Relaxed structures: La3RhAg2In3

In La3RhAg2In3, one In atom in 9 was replaced by Zn or Sn. All runs used one cell of 27 atoms, in which the atoms and the lattice relaxed.

La3RhAg2In3 (P31m), relaxed in r2SCAN (our DFT code):
{"group": "P31m", "cell": {"a": 7.628, "c": 4.489}, "sites": [["Ag", "2b", "1/3", "2/3", 0.4996], ["In", "3c", 0, 0.7648, 0.5004], ["La", "3c", 0, 0.3972, 0.9997], ["Rh", "1a", 0, 0, 0.0005]]}

La3RhAg2In3 (P31m), relaxed in PBEsol (our DFT code):
{"group": "P31m", "cell": {"a": 7.503, "c": 4.452}, "sites": [["Ag", "2b", "1/3", "2/3", 0.5001], ["In", "3c", 0, 0.2372, 0.4998], ["La", "3c", 0, 0.6001, 0.0002], ["Rh", "1a", 0, 0, 0.9998]]}

La3RhAg2In3 (P31m), relaxed in r2SCAN+SOC (our DFT code):
{"group": "P31m", "cell": {"a": 7.636, "c": 4.476}, "sites": [["Ag", "2b", "1/3", "2/3", 0.5004], ["In", "3c", 0, 0.2353, 0.4996], ["La", "3c", 0, 0.6025, 0.0003], ["Rh", "1a", 0, 0, 0.9996]]}

La3RhAg2In3 (P31m), relaxed in HSE06 (our DFT code):
{"group": "P31m", "cell": {"a": 7.656, "c": 4.482}, "sites": [["Ag", "2b", "1/3", "2/3", 0.4993], ["In", "3c", 0, 0.7655, 0.5007], ["La", "3c", 0, 0.3953, 0.9995], ["Rh", "1a", 0, 0, 0.0008]]}

Zn substituting for In in La3RhAg2In3 (P31m), 1 in 9, relaxed in r2SCAN (our DFT code):
27
Lattice="-3.7805 -6.5696 4.4981 7.5797 -0.0108 4.4981 -3.7983 6.5789 4.4967" pbc="T T T"
In -0.869 -1.518 2.242
In 1.749 -0.006 2.242
Zn -0.851 1.474 2.247
La -2.324 -3.978 4.525
La 1.512 -2.619 4.493
La -2.961 0.014 4.475
La 4.607 0.023 4.525
Rh -0.038 0.065 4.48
La 1.468 2.571 4.475
La -2.266 3.925 4.484
Ag -0.006 -4.394 6.741
Ag -3.806 -2.217 6.743
Ag 3.808 -2.192 6.741
Ag 3.823 2.187 6.743
In -0.88 -1.549 6.752
In 1.781 -0.012 6.752
In -0.899 1.558 6.766
Ag -3.802 2.194 6.765
Ag 0.001 4.39 6.765
Rh 3.766 -6.523 9.009
La 1.517 -2.628 9.015
La -3.039 -0.024 8.995
Rh -0.01 0.017 8.99
La 1.54 2.62 8.995
In -0.886 -1.536 11.238
In 1.773 -0.001 11.238
In -0.901 1.561 11.22

Zn substituting for In in La3RhAg2In3 (P31m), 1 in 9, relaxed in PBEsol (our DFT code):
27
Lattice="-3.7203 -6.4541 4.4666 7.4495 -0.0052 4.4666 -3.729 6.4588 4.4661" pbc="T T T"
In -0.868 -1.493 2.231
In 1.727 0.005 2.231
Zn -0.856 1.482 2.233
La -2.941 0.014 4.45
La 1.458 2.554 4.45
La -2.277 -3.889 4.488
La 1.491 -2.583 4.466
La 4.507 0.027 4.488
Rh -0.033 0.057 4.457
La -2.216 3.839 4.456
Ag -0.009 -4.314 6.691
Ag -3.748 -2.195 6.695
Ag 3.741 -2.149 6.691
In -0.881 -1.534 6.704
In 1.769 -0.004 6.704
In -0.889 1.539 6.724
Ag 3.775 2.148 6.695
Ag -3.736 2.159 6.719
Ag -0.002 4.314 6.719
Rh 3.706 -6.419 8.942
La 1.503 -2.603 8.945
La -3.01 -0.025 8.93
Rh -0.002 0.003 8.928
La 1.526 2.594 8.93
In -0.889 1.539 11.139
In -0.879 -1.528 11.159
In 1.763 -0.002 11.159

Zn substituting for In in La3RhAg2In3 (P31m), 1 in 9, relaxed in BEEF-vdW (VASP):
27
Lattice="-3.8506 -6.6881 4.5049 7.7173 -0.0093 4.5049 -3.868 6.6995 4.507" pbc="T T T"
In -0.885 -1.572 2.246
In 1.804 -0.019 2.246
Zn -0.894 1.549 2.234
La -2.355 -4.055 4.534
La 1.54 -2.668 4.516
La -2.995 0.018 4.474
La 4.689 0.012 4.534
Rh -0.04 0.069 4.481
La 1.482 2.603 4.474
La -2.309 3.999 4.494
Ag -3.874 -2.251 6.747
Ag 3.886 2.229 6.747
Ag -0.004 -4.474 6.762
Ag 3.877 -2.233 6.762
In -0.908 -1.585 6.764
In 1.827 -0.006 6.764
In -0.925 1.602 6.779
Ag -3.868 2.233 6.773
Ag 0 4.466 6.773
Rh 3.835 -6.642 9.029
La 1.531 -2.653 9.034
La -3.093 -0.016 9.011
Rh -0.014 0.024 9.009
La 1.56 2.67 9.011
In -0.914 -1.577 11.259
In 1.823 0.004 11.259
In -0.926 1.604 11.252

Zn substituting for In in La3RhAg2In3 (P31m), 1 in 9, relaxed in r2SCAN+SOC (our DFT code):
27
Lattice="-3.7847 -6.5752 4.4854 7.5867 -0.01 4.4854 -3.8013 6.5841 4.4843" pbc="T T T"
In -0.871 -1.521 2.236
In 1.752 -0.006 2.236
Zn -0.852 1.475 2.241
La -2.324 -3.98 4.512
La 1.514 -2.622 4.48
La -2.966 0.014 4.462
La 4.609 0.023 4.512
Rh -0.035 0.061 4.468
La 1.471 2.575 4.462
La -2.268 3.928 4.471
Ag -0.005 -4.396 6.723
Ag -3.809 -2.217 6.723
Ag 3.81 -2.194 6.723
In -0.881 -1.55 6.734
In 1.783 -0.012 6.734
In -0.901 1.56 6.746
Ag -3.806 2.196 6.745
Ag 3.824 2.19 6.723
Ag 0.001 4.394 6.745
Rh 3.772 -6.533 8.984
La 1.519 -2.631 8.991
La -3.044 -0.021 8.969
Rh -0.01 0.017 8.966
La 1.54 2.625 8.969
In -0.888 -1.538 11.206
In 1.776 0 11.206
In -0.902 1.563 11.191

Zn substituting for In in La3RhAg2In3 (P31m), 1 in 9, relaxed in HSE06 (our DFT code):
27
Lattice="-3.7922 -6.5992 4.4917 7.6112 -0.0155 4.4917 -3.8174 6.612 4.4891" pbc="T T T"
In -0.866 -1.531 2.239
In 1.759 -0.016 2.239
Zn -0.85 1.473 2.245
La -2.332 -4.007 4.515
La 1.519 -2.631 4.483
La -2.956 0.012 4.472
La 4.636 0.016 4.515
Rh -0.035 0.061 4.475
La 1.467 2.566 4.472
La -2.287 3.961 4.484
Ag -0.004 -4.416 6.734
Ag -3.819 -2.21 6.732
Ag 3.826 -2.205 6.734
In -0.878 -1.552 6.742
In 1.783 -0.016 6.742
Ag 3.823 2.203 6.732
In -0.902 1.562 6.754
Ag -3.818 2.202 6.753
Ag 0.002 4.407 6.753
Rh 3.788 -6.561 8.997
La 1.51 -2.616 8.997
La -3.039 -0.025 8.983
Rh -0.014 0.024 8.973
La 1.541 2.619 8.983
In -0.886 -1.534 11.219
In 1.771 0 11.219
In -0.904 1.565 11.203

Sn substituting for In in La3RhAg2In3 (P31m), 1 in 9, relaxed in r2SCAN (our DFT code):
27
Lattice="-3.7907 -6.6291 4.4554 7.6363 -0.0318 4.4554 -3.8459 6.6613 4.4558" pbc="T T T"
In -0.872 -1.589 2.229
In 1.813 -0.039 2.229
Sn -0.921 1.595 2.229
La -3.047 0.002 4.437
Rh -0.058 0.101 4.426
La 1.522 2.64 4.437
La -2.284 -4.002 4.468
La 1.539 -2.666 4.458
La 4.608 -0.023 4.468
La -2.295 3.975 4.472
Ag 0.018 -4.441 6.677
Ag -3.805 -2.191 6.68
Ag 3.837 -2.236 6.677
In -0.883 -1.557 6.654
In 1.79 -0.014 6.654
In -0.909 1.575 6.693
Ag -3.829 2.204 6.694
Ag 3.8 2.2 6.68
Ag 0.006 4.418 6.694
Rh 3.79 -6.564 8.94
La 1.527 -2.645 8.895
La -3.024 -0.01 8.918
Rh -0.007 0.012 8.908
La 1.521 2.613 8.918
In -0.912 1.579 11.128
In -0.867 -1.562 11.164
In 1.786 -0.03 11.164

Sn substituting for In in La3RhAg2In3 (P31m), 1 in 9, relaxed in PBEsol (our DFT code):
27
Lattice="-3.7423 -6.5256 4.4134 7.5225 -0.0219 4.4134 -3.7802 6.5474 4.4134" pbc="T T T"
In -0.876 -1.576 2.208
In 1.803 -0.03 2.208
Sn -0.91 1.576 2.208
La -2.248 -3.92 4.421
La 1.519 -2.631 4.413
La -3.025 -0.001 4.4
La 4.519 -0.014 4.421
Rh -0.051 0.088 4.385
La 1.514 2.619 4.4
La -2.249 3.896 4.432
Ag 0.011 -4.362 6.61
Ag -3.753 -2.164 6.618
Ag 3.772 -2.191 6.61
In -0.882 -1.546 6.592
In 1.78 -0.009 6.592
In -0.9 1.56 6.631
Ag -3.77 2.167 6.631
Ag 3.751 2.168 6.618
Ag 0.008 4.349 6.631
La 1.51 -2.616 8.811
La -2.997 -0.013 8.834
Rh 0.001 -0.001 8.826
La 1.51 2.589 8.834
Rh 3.734 -6.468 8.855
In -0.902 1.563 11.022
In -0.866 -1.553 11.06
In 1.778 -0.026 11.06

Sn substituting for In in La3RhAg2In3 (P31m), 1 in 9, relaxed in BEEF-vdW (VASP):
27
Lattice="-3.8629 -6.7331 4.4786 7.7625 -0.0212 4.4786 -3.8992 6.7536 4.4779" pbc="T T T"
In -0.9 -1.629 2.239
In 1.861 -0.035 2.239
Sn -0.938 1.625 2.24
Rh -0.052 0.09 4.446
La -2.34 -4.073 4.5
La 1.556 -2.695 4.482
La -3.097 0.006 4.456
La 4.697 -0.01 4.5
La 1.544 2.685 4.456
La -2.327 4.031 4.489
Ag 0.012 -4.504 6.713
Ag 3.895 -2.262 6.713
Ag -3.872 -2.222 6.712
In -0.91 -1.596 6.682
In 1.837 -0.01 6.682
In -0.929 1.609 6.727
Ag -3.89 2.232 6.729
Ag 3.86 2.242 6.712
Ag 0.012 4.485 6.729
La 1.551 -2.686 8.945
Rh 3.85 -6.668 8.984
La -3.061 -0.006 8.974
Rh 0 -0.001 8.951
La 1.536 2.648 8.974
In -0.892 -1.602 11.222
In 1.833 -0.028 11.222
In -0.931 1.612 11.181

Sn substituting for In in La3RhAg2In3 (P31m), 1 in 9, relaxed in r2SCAN+SOC (our DFT code):
27
Lattice="-3.795 -6.6345 4.443 7.6431 -0.0307 4.443 -3.8483 6.6655 4.4434" pbc="T T T"
In -0.876 -1.592 2.224
In 1.816 -0.038 2.224
Sn -0.921 1.596 2.222
La 1.541 -2.668 4.446
La -3.053 0.004 4.426
Rh -0.054 0.093 4.413
La 1.523 2.646 4.426
La -2.286 -4.003 4.455
La 4.609 -0.022 4.455
La -2.298 3.98 4.46
In -0.886 -1.559 6.635
In 1.793 -0.012 6.635
Ag 0.017 -4.444 6.659
Ag -3.81 -2.194 6.661
Ag 3.84 -2.237 6.659
In -0.91 1.576 6.674
Ag -3.832 2.206 6.675
Ag 3.805 2.203 6.661
Ag 0.006 4.421 6.675
Rh 3.797 -6.577 8.916
La 1.528 -2.647 8.87
La -3.028 -0.01 8.893
Rh -0.007 0.012 8.883
La 1.523 2.618 8.893
In -0.869 -1.563 11.133
In 1.788 -0.029 11.133
In -0.913 1.581 11.098

Sn substituting for In in La3RhAg2In3 (P31m), 1 in 9, relaxed in HSE06 (our DFT code):
27
Lattice="-3.7952 -6.6524 4.4426 7.6587 -0.0394 4.4426 -3.8648 6.694 4.4447" pbc="T T T"
In -0.867 -1.591 2.221
In 1.812 -0.045 2.221
Sn -0.926 1.603 2.223
La 1.541 -2.669 4.448
La -3.04 0.005 4.422
Rh -0.064 0.11 4.411
La 1.516 2.635 4.422
La -2.296 -4.031 4.46
La 4.639 -0.027 4.46
La -2.308 3.997 4.46
In -0.882 -1.56 6.633
In 1.792 -0.016 6.633
Ag 0.02 -4.461 6.661
Ag -3.815 -2.201 6.661
Ag 3.853 -2.248 6.661
In -0.915 1.585 6.676
Ag -3.846 2.216 6.678
Ag 3.813 2.204 6.661
Ag 0.004 4.439 6.678
Rh 3.8 -6.582 8.916
La 1.527 -2.645 8.873
La -3.018 -0.009 8.894
Rh -0.014 0.023 8.882
La 1.517 2.609 8.894
In -0.862 -1.563 11.134
In 1.785 -0.034 11.134
In -0.918 1.59 11.095
